Relaxed structures: Al4C3

In Al4C3, one C atom in 12 (5-fold site) was replaced by N or P. All runs used one cell of 28 atoms, in which the atoms and the lattice relaxed.

Al4C3 (R-3m), relaxed in PBE (VASP):
{"group": "R-3m", "cell": {"a": 3.354, "c": 25.116}, "sites": [["Al", "6c", 0, 0, 0.1299], ["Al", "6c", 0, 0, 0.2935], ["C", "3a", 0, 0, 0], ["C", "6c", 0, 0, 0.2167]]}

N substituting for C (5-fold site) in Al4C3 (R-3m), 1 in 12, spin-polarized, relaxed in PBE (VASP):
{"group": "R3m", "cell": {"a": 6.696, "c": 24.972}, "sites": [["Al", "3a", 0, 0, 0.1197], ["Al", "3a", 0, 0, 0.2961], ["Al", "3a", 0, 0, 0.7051], ["Al", "3a", 0, 0, 0.8708], ["Al", "9b", 0.0035, 0.5018, 0.8696], ["Al", "9b", 0.1673, 0.3347, 0.6283], ["Al", "9b", 0.1677, 0.3355, 0.4632], ["Al", "9b", 0.1689, 0.3379, 0.039], ["C", "3a", 0, 0, 0.002], ["C", "3a", 0, 0, 0.7826], ["C", "9b", 0.0004, 0.5002, 0.7841], ["C", "9b", 0.0023, 0.5012, 0.9998], ["C", "9b", 0.1668, 0.3336, 0.5505], ["N", "3a", 0, 0, 0.2203]]}

P substituting for C (5-fold site) in Al4C3 (R-3m), 1 in 12, spin-polarized, relaxed in PBE (VASP):
{"group": "R3m", "cell": {"a": 6.818, "c": 25.518}, "sites": [["Al", "3a", 0, 0, 0.1315], ["Al", "3a", 0, 0, 0.2941], ["Al", "3a", 0, 0, 0.6906], ["Al", "3a", 0, 0, 0.8746], ["Al", "9b", 0.0046, 0.5023, 0.875], ["Al", "9b", 0.0333, 0.5166, 0.134], ["Al", "9b", 0.169, 0.338, 0.0389], ["Al", "9b", 0.1727, 0.3454, 0.6273], ["C", "3a", 0, 0, 0.217], ["C", "3a", 0, 0, 0.9994], ["C", "9b", 0.0009, 0.5005, 0.2172], ["C", "9b", 0.0029, 0.5014, 0.7829], ["C", "9b", 0.0049, 0.5025, 0.9965], ["P", "3a", 0, 0, 0.7773]]}
